Relaxed structures: MgZn3O4

Biaxial strain was applied to MgZn3O4 in the (100) plane. Positive strain is tensile. The atoms and the rest of the lattice relaxed, so that the only stress is the imposed one.

MgZn3O4 (I-42m), -0.75% biaxial strain in the (100) plane, relaxed in PBE (VASP):
{"group": "I222", "cell": {"a": 4.586, "b": 4.671, "c": 9.17}, "sites": [["Mg", "2a", 0, 0, 0], ["O", "8k", 0.2479, 0.2478, 0.1239], ["Zn", "2c", 0, 0, 0.5], ["Zn", "4j", 0, 0.5, 0.2498]]}

MgZn3O4 (I-42m), +0.75% biaxial strain in the (100) plane, relaxed in PBE (VASP):
{"group": "I222", "cell": {"a": 4.569, "b": 4.655, "c": 9.309}, "sites": [["Mg", "2a", 0, 0, 0], ["O", "8k", 0.2479, 0.2478, 0.8761], ["Zn", "2c", 0, 0, 0.5], ["Zn", "4j", 0, 0.5, 0.2498]]}

MgZn3O4 (I-42m), +1.5% biaxial strain in the (100) plane, other dimensions held, relaxed in PBE (VASP):
{"group": "I222", "cell": {"a": 4.62, "b": 4.69, "c": 9.378}, "sites": [["Mg", "2a", 0, 0, 0], ["O", "8k", 0.2481, 0.248, 0.876], ["Zn", "2c", 0, 0, 0.5], ["Zn", "4j", 0, 0.5, 0.2498]]}
